Mg2BiSbO6 (R-3)

This crystal was derived from Zn2BiSbO6 (R3) by replacing Zn by Mg.

We optimised the atoms and lattice with plane-wave r2SCAN in our DFT code, keeping the symmetry. We then ran the hybrid HSE06 (our DFT code) on the result. For comparison we relaxed it with PBEsol (our DFT code).

Computing times, on virtual CPUs of a shared AMD EPYC server
Method | k-points | One run
r2SCAN (our DFT code) | 6×6×6 | 53 s on 1 CPU
PBEsol (our DFT code) | 6×6×6 | 22 s on 1 CPU
TM (VASP) | 6×6×6 | not given
r2SCAN+D3(BJ) (our DFT code) | 6×6×6 | 19 s on 1 CPU
HSE06 (our DFT code) | 3×3×3 | 34 s on 1 CPU
HISS (our DFT code) | 3×3×3 | 45 s on 1 CPU
HSE06+BSE (VASP) | 6×6×6 | not given
One run is the wall time to compute the 10-atom cell from scratch, at fixed geometry with those k-points, plus any analysis of its bands, orbitals and charges, which differs between methods. The time of a method with +BSE in its name includes its semilocal bands and screening, but not the run whose gap it borrows.

Spin-orbit coupling is left out of the properties listed below, though the crystal holds Bi and Sb.

Property | Method and value
Band gap (eV) | r2SCAN gives 3.15, HSE06 gives 3.85, PBEsol gives 2.45
Formation energy (eV/atom) | r2SCAN gives −2.050, PBEsol gives −1.933
Volume per atom (Å³) | r2SCAN gives 13.16, PBEsol gives 13.21
Mean static permittivity | r2SCAN gives 25.8, PBEsol gives 22.9
Bulk modulus (GPa) | PBEsol gives 128

In r2SCAN the gap is indirect; the valence edge is mainly O p; the conduction edge is mainly Sb s, O p and O s. Excitons were added by the Bethe-Salpeter equation (HSE06+BSE, in VASP), on r2SCAN bands moved rigidly to the gap of HSE06. The equation's k-mesh and limited bands can put its refractive index 5% off, or 10% near the absorption edge. HSE06's gap is often 1 to 3 eV too narrow in a wide-gap crystal, and about 1 eV in a thin film, which puts the excitons too low by as much, and an index up to 15% too high. In HSE06+BSE, the mean refractive index at 589 nm is 2.21.

At 0 K, r2SCAN finds no imaginary vibration at the zone centre.

The crystal is trigonal (R-3). Its primitive cell in JSON:
{"lattice_angstrom": [[2.6404, 1.5244, 5.4499], [-2.6404, 1.5244, 5.4499], [0.0, -3.0488, 5.4499]], "species": ["O", "O", "O", "O", "O", "O", "Mg", "Mg", "Sb", "Bi"], "fractional": [[0.1194, 0.7599, 0.4029], [0.7599, 0.4029, 0.1194], [0.4029, 0.1194, 0.7599], [0.2245, 0.5815, 0.865], [0.5815, 0.865, 0.2245], [0.865, 0.2245, 0.5815], [0.8047, 0.8047, 0.8047], [0.1797, 0.1797, 0.1797], [0.4922, 0.4922, 0.4922], [0.9922, 0.9922, 0.9922]]}